Relaxed structures: Al3GaO6

One point defect at a time was put into Al3GaO6: O vacancy; Ga vacancy; Al vacancy (site 1 of 2). The perfect cell has 40 atoms. Its lattice was held, and the atoms relaxed.

A neutral O vacancy in Al3GaO6 (R-3), 40-atom cell, relaxed in PBE (VASP):
39
Lattice="0 5.6911 4.5631 -4.9286 -2.8455 4.5631 4.9286 -2.8455 4.5631" pbc="T T T"
Al 0.003 2.834 2.305
O 1.005 -1.388 3.477
O -1.726 -0.109 3.539
O 0.713 1.54 3.563
Al -0.02 -0.058 4.246
Ga -4.909 -2.832 4.593
Ga 2.427 1.41 4.625
Al -2.422 -1.423 4.924
Al 0.004 2.84 4.914
Al 2.442 -1.439 4.967
O -3.185 -2.966 5.588
O 1.808 -2.975 5.635
O -0.776 -1.253 5.582
O 4.189 -1.274 5.617
O -3.45 0.014 5.599
O 1.453 -0.019 5.638
O 1.694 2.961 5.64
O -0.942 4.256 5.631
O -0.758 1.325 5.661
Al -0.118 -0.154 6.81
Al -2.4 -4.225 6.859
Al 2.434 -4.197 6.863
O -1.737 2.981 8.02
O 0.979 -4.247 8.104
O -1.718 -2.95 8.128
O 0.713 -1.212 8.133
O -1.463 0.028 8.122
O 3.423 0.036 8.112
O -4.163 1.276 8.11
O 3.23 2.999 8.107
Ga 0.176 2.537 8.292
Al 0 -2.834 8.804
Al -2.443 1.447 8.825
Al 2.52 1.482 8.879
Ga 2.465 -1.399 9.143
Al -0.079 -0.011 9.598
O 1.67 0.211 10.092
O -0.762 -1.574 10.21
O -1.028 1.388 10.18

A neutral Ga vacancy in Al3GaO6 (R-3), 40-atom cell, spin-polarized, relaxed in PBE (VASP):
{"group": "R-3", "cell": {"a": 9.857, "c": 13.689}, "sites": [["Al", "3b", 0, 0, 0.5], ["Al", "6c", 0, 0, 0.3081], ["Al", "9d", 0, 0.5, 0.5], ["Al", "18f", 0.0079, 0.5039, 0.6926], ["Ga", "9e", 0, 0.5, 0], ["O", "18f", 0.0011, 0.3495, 0.5919], ["O", "18f", 0.0038, 0.8512, 0.5919], ["O", "18f", 0.0123, 0.1788, 0.7447], ["O", "18f", 0.0206, 0.8231, 0.9219]]}
